Relaxed structures: In2Sn7

In In2Sn7, every Sn atom was replaced by Al, Ga or Pb. Each began in the structure of In2Sn7, and the atoms and the lattice relaxed within its symmetry.

In2Al7 (P-31m), relaxed in PBEsol (VASP):
{"group": "P-31m", "cell": {"a": 5.127, "c": 7.286}, "sites": [["Al", "1a", 0, 0, 0], ["Al", "6k", 0, 0.3276, 0.3453], ["In", "2c", "1/3", "2/3", 0]]}

In2Ga7 (P-31m), relaxed in PBEsol (VASP):
{"group": "P-31m", "cell": {"a": 5.725, "c": 6.303}, "sites": [["Ga", "1a", 0, 0, 0], ["Ga", "6k", 0, 0.3242, 0.3446], ["In", "2c", "1/3", "2/3", 0]]}

In2Pb7 (P-31m), relaxed in PBEsol (VASP):
{"group": "P-31m", "cell": {"a": 5.976, "c": 8.488}, "sites": [["In", "2c", "1/3", "2/3", 0], ["Pb", "1a", 0, 0, 0], ["Pb", "6k", 0, 0.3334, 0.331]]}

In2Pb7 (P-31m), held on the lattice of In2Sn7, relaxed in r2SCAN (VASP):
{"group": "P-31m", "cell": {"a": 5.79, "c": 8.449}, "sites": [["In", "2c", "1/3", "2/3", 0], ["Pb", "1a", 0, 0, 0], ["Pb", "6k", 0, 0.3342, 0.3301]]}

In2Pb7 (P-31m), held on the lattice of In2Sn7, relaxed in PBEsol (VASP):
{"group": "P-31m", "cell": {"a": 5.738, "c": 8.324}, "sites": [["In", "2c", "1/3", "2/3", 0], ["Pb", "1a", 0, 0, 0], ["Pb", "6k", 0, 0.3341, 0.3307]]}
